Relaxed structures: Sn3Ge5

One point defect at a time was put into Sn3Ge5: Sn-on-Ge antisite (next to 1 Ge and 3 Sn); Sn vacancy. The perfect cell has 32 atoms. Its lattice was held, and the atoms relaxed.

A neutral Sn-on-Ge antisite (next to 1 Ge and 3 Sn) in Sn3Ge5 (P-43m), 32-atom cell, relaxed in PBEsol (GPAW):
{"group": "R3m", "cell": {"a": 16.986, "c": 10.401}, "sites": [["Ge", "3a", 0, 0, 0.2622], ["Ge", "9b", 0.0001, 0.5001, 0.009], ["Ge", "9b", 0.0869, 0.1738, 0.6611], ["Ge", "9b", 0.1619, 0.0809, 0.3333], ["Ge", "9b", 0.1669, 0.3338, 0.5819], ["Ge", "18c", 0.0845, 0.4119, 0.6635], ["Sn", "3a", 0, 0, 0.0091], ["Sn", "9b", 0.0873, 0.1746, 0.9123], ["Sn", "9b", 0.1675, 0.0837, 0.585], ["Sn", "18c", 0.001, 0.2499, 0.2499]]}

A neutral Sn vacancy in Sn3Ge5 (P-43m), 32-atom cell, relaxed in PBEsol (GPAW):
{"group": "I-42m", "cell": {"a": 12.011, "c": 12.011}, "sites": [["Ge", "8i", 0.1068, 0.1068, 0.5841], ["Ge", "8i", 0.1306, 0.1306, 0.124], ["Ge", "8i", 0.2466, 0.2466, 0.5008], ["Ge", "16j", 0.1295, 0.3665, 0.876], ["Sn", "2a", 0, 0, 0], ["Sn", "4c", 0, 0.5, 0], ["Sn", "16j", 0.0039, 0.2408, 0.7391]]}
